Crystal record: VMo2N3 (P63/mmc)

This crystal was built from TiMo2N3 (P-6m2; itself made from MoN by substitution) by replacing Ti by V, then rearranging the V and Mo atoms into a pattern of space group P63/mmc.

Method
The geometry is from PBEsol (Quantum ESPRESSO, 50 Ry cutoff) under symmetry constraints. Values from the machine-learned potential SevenNet-0 follow a separate relaxation.

Computing times, on virtual CPUs of a shared server
Method | k-points | One run
PBEsol (Quantum ESPRESSO) | 14×14×2 | 94 s on 6 CPUs
r2SCAN (VASP) | 14×14×2 | not given
SevenNet-0 | n/a | under 1 s on 1 CPU
One run is the wall time to compute the 12-atom cell from scratch, at fixed geometry with those k-points, plus any analysis of its bands, orbitals and charges, which differs between methods.

The density of states is a broadened average over interpolated bands, and can be 20% or more from the value at the Fermi level itself. The k-mesh alone can make changes of about 3% in the density of states, so its trend here is hardly resolved.

Structure
The crystal is hexagonal (P63/mmc). Its primitive cell in POSCAR format:
VMo2N3
1.0
0 -2.4203 1.3974
0 2.4203 1.3974
-16.5261 0 0
N V Mo
6 2 4
Direct
0.6667 0.3333 0.9936
0.3333 0.6667 0.1667
0.6667 0.3333 0.3397
0.3333 0.6667 0.4936
0.6667 0.3333 0.6667
0.3333 0.6667 0.8397
0 0 0.9167
0 0 0.4167
0 0 0.0807
0 0 0.2526
0 0 0.5807
0 0 0.7526

Stability
At 0 K, SevenNet-0 finds it unstable, with imaginary vibration in a supercell of 48 atoms (down to 80i cm⁻¹).

Properties
Property | Method and value
Formation energy (eV/atom) | PBEsol gives −0.869, SevenNet-0 gives −0.694
Volume per atom (Å³) | PBEsol gives 9.32, SevenNet-0 gives 9.75
Bulk modulus (GPa) | SevenNet-0 gives 355
Density of states within 0.4 eV of E_F (states/eV per atom) | PBEsol gives 0.46

It has no band gap in PBEsol, and the states at the Fermi level are mainly Mo d and V d.